Eu2CuAu3Si4 (C222)

This crystal was built from EuCu2Ge2 (I4/mmm) by replacing 75% of the Cu by Au in an ordered pattern, then replacing Ge by Si.

How was it computed?
Structure relaxed by PBEsol in the program VASP. Relaxed separately: the machine-learned potential PET-OMat-S.

Computing times, on virtual CPUs of a shared Intel Xeon server
Method | k-points | One run
PBEsol (VASP) | 6×5×6 | 3.3 min on 16 CPUs
PET-OMat-S | n/a | under 1 s on 1 CPU
One run is the wall time to compute the 10-atom cell from scratch, at fixed geometry with those k-points, plus any analysis of its bands, orbitals and charges, which differs between methods.

PBEsol: Without U the 4f levels lie too near the Fermi level. The density of states is a broadened average over interpolated bands, and can be 20% or more from the value at the Fermi level itself. The spins were started parallel, and another order may lie lower.

Where are the atoms?
The crystal is orthorhombic (C222). Its primitive cell in fractional coordinates:
a, b, c = 5.964, 5.946, 5.868 Å; α, β, γ = 90°, 120.54°, 90°
Au 0 0.75 0.5
Au 0.5 0.75 0.5
Au 0 0.25 0.5
Cu 0.5 0.25 0.5
Si 0.1239 0.4911 0.2304
Si 0.6065 0.0089 0.2304
Si 0.3935 0.0089 0.7696
Si 0.8761 0.4911 0.7696
Eu 0 0.9997 0
Eu 0.5 0.5003 0

What does the calculation predict?
Property | PBEsol | PET-OMat-S
Formation energy (eV/atom) | −0.627 | −0.552
Spin moment per atom (μB) | 1.35 | n/a
Volume per atom (Å³) | 17.92 | 18.86
Bulk modulus (GPa) | n/a | 96
Density of states at E_F (states/eV per atom) | 1.16 | n/a

It has no band gap in PBEsol, and the states at the Fermi level are mainly Eu f.

What is known of its stability?
At 0 K, PET-OMat-S finds no imaginary vibration in a supercell of 80 atoms.